Relaxed structures: TiNi2Cu

Films of TiNi2Cu with (100) faces were cut to different thicknesses. Each has the bulk's composition, and bare surfaces. The in-plane lattice was held at the bulk's, and all atoms relaxed.

TiNi2Cu (Pmmn), relaxed in r2SCAN:
{"group": "Pmmn", "origin": 2, "cell": {"a": 4.191, "b": 5.136, "c": 4.384}, "sites": [["Cu", "2b", 0.25, 0.75, 0.1912], ["Ni", "4e", 0.25, 0.0011, 0.6731], ["Ti", "2a", 0.25, 0.25, 0.1689]]}

TiNi2Cu (Pmmn), relaxed in PBEsol:
{"group": "Pmmn", "origin": 2, "cell": {"a": 4.172, "b": 5.111, "c": 4.371}, "sites": [["Cu", "2b", 0.25, 0.75, 0.1898], ["Ni", "4e", 0.25, 0.001, 0.6728], ["Ti", "2a", 0.25, 0.25, 0.1682]]}

TiNi2Cu (Pmmn), relaxed in r2SCAN+rVV10:
{"group": "Pmmn", "origin": 2, "cell": {"a": 4.176, "b": 5.118, "c": 4.37}, "sites": [["Cu", "2b", 0.25, 0.75, 0.1911], ["Ni", "4e", 0.25, 0.0011, 0.6729], ["Ti", "2a", 0.25, 0.25, 0.1688]]}

The (100) surface of TiNi2Cu (Pmmn), 4.2 Å film, relaxed in r2SCAN:
8
Lattice="5.1359 0 0 0 4.3839 0 0 0 15.0859" pbc="T T F"
Cu 2.568 3.555 6.436
Ni 1.347 1.355 6.583
Ni 3.788 1.355 6.583
Ti 0 3.637 6.568
Ti 2.568 0.747 8.518
Ni 1.221 3.029 8.503
Ni 3.915 3.029 8.503
Cu 0 0.829 8.65

The (100) surface of TiNi2Cu (Pmmn), 4.2 Å film, relaxed in PBEsol:
8
Lattice="5.1108 0 0 0 4.3713 0 0 0 15.0859" pbc="T T F"
Cu 2.555 3.55 6.438
Ni 1.338 1.356 6.587
Ni 3.773 1.356 6.587
Ti 0 3.634 6.57
Ti 2.555 0.737 8.516
Ni 1.218 3.016 8.499
Ni 3.893 3.016 8.499
Cu 0 0.821 8.648

The (100) surface of TiNi2Cu (Pmmn), 4.2 Å film, relaxed in r2SCAN+rVV10:
8
Lattice="5.1183 0 0 0 4.3703 0 0 0 15.0859" pbc="T T F"
Cu 2.559 3.545 6.439
Ni 1.343 1.352 6.586
Ni 3.776 1.352 6.586
Ti 0 3.625 6.56
Ti 2.559 0.746 8.526
Ni 1.217 3.019 8.5
Ni 3.902 3.019 8.5
Cu 0 0.826 8.647

The (100) surface of TiNi2Cu (Pmmn), 6.3 Å film, relaxed in r2SCAN:
12
Lattice="5.1359 0 0 0 4.3839 0 0 0 17.1719" pbc="T T F"
Cu 2.568 3.585 6.457
Ni 1.351 1.4 6.574
Ni 3.785 1.4 6.574
Ti 0 3.608 6.578
Ti 2.568 0.749 8.586
Cu 0 0.862 8.586
Ni 1.284 3.003 8.586
Ni 3.852 3.003 8.586
Ni 1.351 1.4 10.598
Ni 3.785 1.4 10.598
Ti 0 3.608 10.594
Cu 2.568 3.585 10.715

The (100) surface of TiNi2Cu (Pmmn), 6.3 Å film, relaxed in PBEsol:
12
Lattice="5.1108 0 0 0 4.3713 0 0 0 17.1719" pbc="T T F"
Cu 2.555 3.578 6.467
Ni 1.34 1.399 6.583
Ni 3.771 1.399 6.583
Ti 0 3.6 6.583
Ti 2.555 0.742 8.586
Cu 0 0.847 8.586
Ni 1.276 2.99 8.586
Ni 3.835 2.99 8.586
Ni 1.34 1.399 10.589
Ni 3.771 1.399 10.589
Ti 0 3.6 10.589
Cu 2.555 3.578 10.705

The (100) surface of TiNi2Cu (Pmmn), 6.3 Å film, relaxed in r2SCAN+rVV10:
12
Lattice="5.1183 0 0 0 4.3703 0 0 0 17.1719" pbc="T T F"
Cu 2.559 3.573 6.463
Ni 1.345 1.397 6.578
Ni 3.774 1.397 6.578
Ti 0 3.596 6.575
Ti 2.559 0.747 8.586
Cu 0 0.856 8.586
Ni 1.278 2.993 8.586
Ni 3.84 2.993 8.586
Ni 1.345 1.397 10.594
Ni 3.774 1.397 10.594
Ti 0 3.596 10.597
Cu 2.559 3.573 10.709

The (100) surface of TiNi2Cu (Pmmn), 8.3 Å film, relaxed in r2SCAN:
16
Lattice="5.1359 0 0 0 4.3839 0 0 0 19.2578" pbc="T T F"
Ni 1.348 1.305 6.55
Ni 3.788 1.305 6.55
Cu 2.568 3.499 6.467
Ti 0 3.517 6.571
Ti 2.568 0.726 8.59
Cu 0 0.827 8.566
Ni 1.284 2.951 8.588
Ni 3.852 2.951 8.588
Ni 1.284 1.433 10.67
Ni 3.852 1.433 10.67
Cu 2.568 3.557 10.692
Ti 0 3.658 10.668
Ti 2.568 0.866 12.687
Ni 1.22 3.079 12.708
Ni 3.916 3.079 12.708
Cu 0 0.885 12.791

The (100) surface of TiNi2Cu (Pmmn), 8.3 Å film, relaxed in PBEsol:
16
Lattice="5.1108 0 0 0 4.3713 0 0 0 19.2578" pbc="T T F"
Cu 2.555 3.508 6.48
Ni 1.337 1.321 6.566
Ni 3.774 1.321 6.566
Ti 0 3.529 6.578
Ti 2.555 0.722 8.593
Cu 0 0.819 8.576
Ni 1.276 2.943 8.591
Ni 3.834 2.943 8.591
Ni 1.279 1.428 10.667
Ni 3.832 1.428 10.667
Ti 0 3.649 10.665
Cu 2.555 3.552 10.682
Ti 2.555 0.842 12.679
Ni 1.219 3.05 12.692
Ni 3.892 3.05 12.692
Cu 0 0.863 12.778

The (100) surface of TiNi2Cu (Pmmn), 8.3 Å film, relaxed in r2SCAN+rVV10:
16
Lattice="5.1183 0 0 0 4.3703 0 0 0 19.2578" pbc="T T F"
Cu 2.559 3.496 6.475
Ni 1.342 1.31 6.559
Ni 3.776 1.31 6.559
Ti 0 3.516 6.567
Ti 2.559 0.726 8.596
Cu 0 0.825 8.571
Ni 1.279 2.943 8.588
Ni 3.839 2.943 8.588
Ni 1.28 1.427 10.67
Ni 3.838 1.427 10.67
Cu 2.559 3.545 10.687
Ti 0 3.645 10.661
Ti 2.559 0.855 12.691
Ni 1.217 3.06 12.699
Ni 3.901 3.06 12.699
Cu 0 0.874 12.783
